Relaxed structures: La3Pt3Ge

One point defect at a time was put into La3Pt3Ge: Ge vacancy; La vacancy (15-fold site); La vacancy (7-fold site). The perfect cell has 28 atoms. Its lattice was held, and the atoms relaxed.

La3Pt3Ge (P-1), relaxed in r2SCAN+rVV10:
{"group": "P-1", "cell": {"a": 4.244, "b": 5.934, "c": 14.224, "alpha": 87.87, "beta": 81.42, "gamma": 69.05}, "sites": [["Ge", "2i", 0.3392, 0.9208, 0.3984], ["La", "2i", 0.0131, 0.7413, 0.2297], ["La", "2i", 0.1788, 0.7188, 0.9233], ["La", "2i", 0.3596, 0.669, 0.6138], ["Pt", "2i", 0.0932, 0.2688, 0.5472], ["Pt", "2i", 0.292, 0.18, 0.2333], ["Pt", "2i", 0.4509, 0.1766, 0.9232]]}

A neutral Ge vacancy in La3Pt3Ge (P-1), 28-atom cell, relaxed in r2SCAN:
27
Lattice="-5.5796 2.1281 0.017 5.5796 6.3842 -0.017 -0.2842 -2.1281 -14.1423" pbc="T T T"
Pt 0.734 -0.009 -13.088
La -1.806 2.114 -13.051
Pt 0.729 4.266 -13.113
La 3.767 4.267 -13.084
La -4.247 -0.006 -10.94
La 1.332 2.135 -10.948
Pt -1.157 0.006 -10.829
Pt -1.165 4.247 -10.827
Ge 0.654 4.232 -8.791
Ge 0.453 0.021 -8.676
La -1.835 2.205 -8.553
La 3.811 4.149 -8.461
Pt 1.541 6.406 -7.924
Pt 1.262 2.131 -7.607
Pt -1.756 0.022 -6.251
Pt -1.95 4.184 -6.103
La 1.353 4.48 -5.607
La -4.081 1.972 -5.512
Ge -0.604 2.12 -5.525
Pt 0.881 2.144 -3.336
La 4.013 6.354 -3.269
La -1.618 4.286 -3.248
Pt 0.942 6.383 -3.188
Pt -1.061 2.122 -1.119
La -4.059 2.166 -1.106
La 1.492 4.217 -1.093
Pt -1.077 6.379 -1.089

A neutral Ge vacancy in La3Pt3Ge (P-1), 28-atom cell, relaxed in PBEsol:
27
Lattice="-5.485 2.1183 0.0149 5.485 6.3549 -0.0149 -0.284 -2.1183 -13.9152" pbc="T T T"
Pt 0.687 0.003 -12.856
Pt 0.686 4.255 -12.87
La 3.67 4.255 -12.885
La -1.812 2.116 -12.848
La -4.284 0.007 -10.713
Pt -1.199 0.016 -10.655
La 1.196 2.133 -10.714
Pt -1.198 4.233 -10.657
La -1.943 2.148 -8.488
La 3.565 4.202 -8.495
Ge 0.276 0.005 -8.366
Ge 0.297 4.233 -8.346
Pt 1.437 6.354 -7.753
Pt 1.3 2.12 -7.519
Pt -1.608 -0.005 -6.268
Pt -1.644 4.183 -6.254
Ge -0.503 2.09 -5.495
La -3.884 1.954 -5.382
La 1.576 4.384 -5.428
Pt 0.919 2.129 -3.297
La -1.513 4.257 -3.269
La 4.022 6.342 -3.212
Pt 0.991 6.343 -3.135
Pt -0.997 2.136 -1.112
La -3.964 2.161 -1.081
La 1.489 4.208 -1.071
Pt -1.018 6.35 -1.079

A neutral Ge vacancy in La3Pt3Ge (P-1), 28-atom cell, relaxed in r2SCAN+rVV10:
27
Lattice="-5.5419 2.1222 0.0153 5.5419 6.3665 -0.0153 -0.2863 -2.1222 -14.0616" pbc="T T T"
Pt 0.716 -0.01 -13.009
La -1.806 2.109 -12.975
Pt 0.715 4.255 -13.035
La 3.73 4.255 -13.007
La -4.234 -0.006 -10.873
La 1.304 2.126 -10.883
Pt -1.169 0.006 -10.764
Pt -1.174 4.234 -10.773
Ge 0.606 4.219 -8.712
Ge 0.416 0.016 -8.595
La -1.849 2.201 -8.516
La 3.761 4.138 -8.438
Pt 1.523 6.386 -7.874
Pt 1.252 2.121 -7.56
Pt -1.706 0.008 -6.239
Pt -1.9 4.183 -6.092
La 1.372 4.472 -5.56
La -4.024 1.964 -5.469
Ge -0.581 2.112 -5.505
Pt 0.88 2.141 -3.319
La 4.002 6.334 -3.25
La -1.604 4.283 -3.241
Pt 0.945 6.367 -3.169
Pt -1.047 2.121 -1.115
La -4.026 2.161 -1.101
La 1.481 4.207 -1.087
Pt -1.064 6.362 -1.079

A neutral La vacancy (15-fold site) in La3Pt3Ge (P-1), 28-atom cell, relaxed in r2SCAN:
27
Lattice="-5.5796 2.1281 0.017 5.5796 6.3842 -0.017 -0.2842 -2.1281 -14.1423" pbc="T T T"
La 3.882 4.271 -13.055
Pt 0.822 0.004 -12.955
La -1.75 2.141 -13.005
Pt 0.852 4.283 -13.017
La -4.237 -0.079 -10.781
Pt -1.051 0.064 -10.83
La 1.296 2.28 -10.771
Pt -1.074 4.247 -10.806
La -2.199 2.169 -8.691
Ge -0.068 -0.176 -8.488
Ge 0.003 4.41 -8.47
Pt 0.955 2.037 -7.759
Pt 1.297 6.424 -7.745
Pt -1.682 -0.027 -6.488
Pt -1.665 4.248 -6.494
Ge -0.568 6.362 -5.758
La 1.785 4.184 -5.715
Ge -0.739 2.117 -5.644
La -3.951 2.161 -5.402
Pt 1.032 2.152 -3.311
Pt 1.012 6.339 -3.334
La 4.094 6.356 -3.261
La -1.392 4.259 -3.247
Pt -0.932 2.118 -1.072
La -3.955 2.15 -1.053
La 1.631 4.24 -1.057
Pt -0.921 6.392 -1.067

A neutral La vacancy (15-fold site) in La3Pt3Ge (P-1), 28-atom cell, relaxed in PBEsol:
27
Lattice="-5.485 2.1183 0.0149 5.485 6.3549 -0.0149 -0.284 -2.1183 -13.9152" pbc="T T T"
La 3.802 4.256 -12.857
Pt 0.801 0.014 -12.766
La -1.72 2.13 -12.804
Pt 0.821 4.26 -12.822
Pt -1.043 0.06 -10.666
La -4.184 -0.067 -10.612
La 1.302 2.259 -10.594
Pt -1.045 4.222 -10.644
La -2.133 2.136 -8.579
Ge -0.028 -0.151 -8.35
Ge 0.021 4.364 -8.313
Pt 1.042 2.041 -7.599
Pt 1.299 6.38 -7.599
Pt -1.653 -0.014 -6.358
Pt -1.721 4.218 -6.41
Ge -0.567 6.313 -5.678
Ge -0.671 2.129 -5.552
La 1.741 4.192 -5.561
La -3.869 2.124 -5.307
Pt 0.941 2.141 -3.284
Pt 0.937 6.306 -3.295
La -1.408 4.247 -3.211
La 4.013 6.325 -3.215
Pt -0.916 2.118 -1.053
Pt -0.905 6.362 -1.051
La -3.901 2.147 -1.028
La 1.586 4.22 -1.033

A neutral La vacancy (15-fold site) in La3Pt3Ge (P-1), 28-atom cell, relaxed in r2SCAN+rVV10:
27
Lattice="-5.5419 2.1222 0.0153 5.5419 6.3665 -0.0153 -0.2863 -2.1222 -14.0616" pbc="T T T"
La 3.851 4.261 -12.979
Pt 0.816 0.009 -12.881
La -1.736 2.138 -12.931
Pt 0.836 4.27 -12.947
Pt -1.052 0.052 -10.77
La -4.201 -0.081 -10.722
La 1.305 2.278 -10.703
Pt -1.078 4.246 -10.747
La -2.183 2.155 -8.658
Ge -0.063 -0.18 -8.442
Ge 0.003 4.395 -8.422
Pt 0.965 2.03 -7.705
Pt 1.297 6.399 -7.691
Pt -1.681 4.234 -6.475
Pt -1.67 -0.025 -6.449
La 1.767 4.176 -5.665
Ge -0.569 6.337 -5.723
Ge -0.73 2.119 -5.607
La -3.923 2.151 -5.368
Pt 1.01 2.148 -3.298
Pt 0.993 6.319 -3.319
La -1.396 4.25 -3.232
La 4.06 6.339 -3.244
Pt -0.922 2.116 -1.064
Pt -0.91 6.374 -1.062
La -3.93 2.147 -1.046
La 1.618 4.228 -1.048

A neutral La vacancy (7-fold site) in La3Pt3Ge (P-1), 28-atom cell, relaxed in r2SCAN:
27
Lattice="-5.5796 2.1281 0.017 5.5796 6.3842 -0.017 -0.2842 -2.1281 -14.1423" pbc="T T T"
La -1.818 2.216 -13.185
La 3.664 4.195 -13.111
Pt 0.667 -0.059 -13.032
Pt 0.725 4.341 -12.92
La -4.348 0.041 -10.937
Pt -1.265 0.049 -10.877
La 1.171 2.097 -10.932
Pt -1.358 4.226 -10.884
La -2.021 2.121 -8.676
La 3.562 4.247 -8.725
Ge 0.261 -0.017 -8.474
Ge 0.251 4.261 -8.48
Pt 1.322 2.131 -7.755
Pt 1.342 6.369 -7.736
Pt -1.635 -0.03 -6.378
Pt -1.604 4.246 -6.367
Ge -0.536 6.37 -5.669
Ge -0.585 2.102 -5.649
La 1.772 4.201 -5.483
La -3.843 2.148 -5.425
Pt 0.712 1.999 -3.402
Pt 0.86 6.499 -3.44
La -1.183 4.267 -3.084
La 3.964 6.312 -3.149
Pt -0.553 6.485 -1.052
Pt -1.028 2.073 -1.048
La -4.022 2.231 -1.039

A neutral La vacancy (7-fold site) in La3Pt3Ge (P-1), 28-atom cell, relaxed in PBEsol:
27
Lattice="-5.485 2.1183 0.0149 5.485 6.3549 -0.0149 -0.284 -2.1183 -13.9152" pbc="T T T"
La -1.765 2.207 -12.993
La 3.629 4.18 -12.9
Pt 0.66 -0.054 -12.837
Pt 0.721 4.322 -12.711
La -4.255 0.046 -10.756
La 1.162 2.083 -10.759
Pt -1.201 0.042 -10.685
Pt -1.291 4.206 -10.687
La -2.02 2.116 -8.553
La 3.462 4.223 -8.606
Ge 0.206 4.239 -8.351
Ge 0.214 -0.017 -8.341
Pt 1.287 2.12 -7.606
Pt 1.31 6.34 -7.604
Pt -1.624 -0.022 -6.298
Pt -1.608 4.228 -6.283
Ge -0.558 2.097 -5.559
Ge -0.519 6.343 -5.592
La 1.737 4.19 -5.362
La -3.773 2.137 -5.315
Pt 0.834 6.443 -3.378
Pt 0.734 2.012 -3.319
La -1.259 4.255 -3.055
La 3.9 6.285 -3.104
Pt -0.978 2.067 -1.041
La -3.94 2.197 -1.016
Pt -0.562 6.447 -1.038

A neutral La vacancy (7-fold site) in La3Pt3Ge (P-1), 28-atom cell, relaxed in r2SCAN+rVV10:
27
Lattice="-5.5419 2.1222 0.0153 5.5419 6.3665 -0.0153 -0.2863 -2.1222 -14.0616" pbc="T T T"
La -1.806 2.214 -13.122
Pt 0.66 -0.051 -12.972
La 3.643 4.181 -13.04
Pt 0.721 4.323 -12.856
La -4.318 0.041 -10.875
La 1.163 2.089 -10.872
Pt -1.25 0.045 -10.815
Pt -1.333 4.215 -10.814
La 3.52 4.235 -8.682
La -2.023 2.116 -8.633
Ge 0.245 -0.017 -8.428
Ge 0.237 4.249 -8.438
Pt 1.303 2.125 -7.698
Pt 1.325 6.352 -7.684
Pt -1.622 -0.025 -6.347
Pt -1.597 4.234 -6.34
Ge -0.575 2.099 -5.603
Ge -0.531 6.354 -5.634
La -3.813 2.143 -5.381
La 1.759 4.194 -5.433
Pt 0.747 2.011 -3.361
Pt 0.86 6.467 -3.411
La -1.234 4.262 -3.074
La 3.934 6.291 -3.13
Pt -1.003 2.072 -1.052
Pt -0.564 6.454 -1.051
La -3.987 2.214 -1.037
